Computed properties of Mg3Zn2Cd4Se9 (Cm)

Mg3Zn2Cd4Se9 was modelled from MgCd2S3 (P3m1; itself made from CdS by substitution) by replacing S by Se, then replacing 33.3% of the Cd by Zn in an ordered pattern.

How was it computed?
We optimised the atoms and lattice with plane-wave r2SCAN in VASP, keeping the symmetry. We then ran the hybrid HSE06@PBE (GPAW) on the result.

Computing times, on virtual CPUs of a shared Intel Xeon server
Method | k-points | One run
r2SCAN (VASP) | 4×4×2 | not given
HSE06@PBE (GPAW) | 2×2×1 | 1.9 min on 4 CPUs
One run is the wall time to compute the 18-atom cell from scratch, at fixed geometry with those k-points, plus any analysis of its bands, orbitals and charges, which differs between methods.

What does the calculation predict?
Property | Method and value
Band gap (eV) | r2SCAN gives 1.69, HSE06@PBE gives 2.04
Formation energy (eV/atom) | r2SCAN gives −1.006
Volume per atom (Å³) | r2SCAN gives 26.50
Harmonic-mean electron mass (m_e) | r2SCAN gives 0.138

In r2SCAN the gap is direct in this ordered cell; the valence edge is mainly Se p; the conduction edge is mainly Se s and Cd s. PBEsol in the program VASP disagrees on the band gap, giving 1.09 eV.

What is known of its stability?
At 0 K, the machine-learned potential PET-MAD-S 1.6 finds no imaginary vibration in a supercell of 72 atoms.

Where are the atoms?
The crystal is monoclinic (Cm). Its primitive cell in extended XYZ format, in Å:
18
Lattice="0.0026 -7.3108 -0.0053 6.3326 3.6532 -0.0053 -0.013 0.0075 10.3028" pbc="T T T"
Mg 6.323 3.618 0.017
Mg 4.248 0.025 0.017
Mg 2.128 -3.665 0.004
Se 6.319 3.537 7.747
Se 4.316 0.068 7.747
Se 1.965 -3.571 7.734
Se 6.215 1.285 4.385
Se 4.226 -2.569 4.228
Se 2.225 1.281 4.233
Se 4.226 2.433 0.936
Se 2.13 -1.222 0.77
Se 0.013 -4.888 0.77
Zn 6.287 1.243 6.867
Zn 4.24 2.425 3.421
Cd 4.202 -2.442 6.868
Cd 2.106 -6.073 6.868
Cd 2.084 -1.237 3.42
Cd 0.003 -4.841 3.42